Computed properties of Co5Cu (Cm)

The starting structure is that of Co (P6_3/mmc), with 1/6 of the Co replaced by Cu in one ordered arrangement.

The geometry is from PBE (VASP, 500 eV cutoff) under symmetry constraints. Single-point runs followed with rSCAN (VASP). Values from the machine-learned potential MACE-MPA-0 follow a separate relaxation.

Computing times, on virtual CPUs of a shared server
Method | k-points | One run
PBE (VASP) | 14×14×6 | 4.9 min on 8 CPUs
rSCAN (VASP) | 14×14×6 | 10 min on 16 CPUs
MACE-MPA-0 | n/a | under 1 s on 1 CPU
One run is the wall time to compute the 6-atom cell from scratch, at fixed geometry with those k-points, plus any analysis of its bands, orbitals and charges, which differs between methods.

The density of states is a broadened average over interpolated bands, and can be 20% or more from the value at the Fermi level itself. Bulk Co5Cu was computed with parallel spins. At its relaxed geometry under PBE, one antiparallel start ends about 225 meV per magnetic atom higher, and no other order was tried.

The crystal is monoclinic (Cm). Its primitive cell in extended XYZ format, in Å:
6
Lattice="0 -2.5118 0 -4.6079 1.2559 0.0044 1.5605 0 -5.7172" pbc="T T T"
Co 0.205 0 -1.722
Co -0.758 -1.256 -3.651
Co -3.273 -1.256 -4.014
Co -1.812 0 -5.537
Co -1.24 -1.256 -0.137
Cu -2.265 0 -2.077

Formation energy (eV/atom): PBE gives 0.072, MACE-MPA-0 gives 0.071
Spin moment per atom (μB): PBE gives 1.35, rSCAN gives 1.48
Volume per atom (Å³): PBE gives 11.03, MACE-MPA-0 gives 11.07
Bulk modulus (GPa): MACE-MPA-0 gives 179
Density of states within 0.4 eV of E_F (states/eV per atom): PBE gives 1.02, rSCAN gives 0.86

It has no band gap in PBE, and the states at the Fermi level are mainly Co d.

At 0 K, MACE-MPA-0 finds no imaginary vibration in a supercell of 48 atoms. In PBE it is unstable against its elements.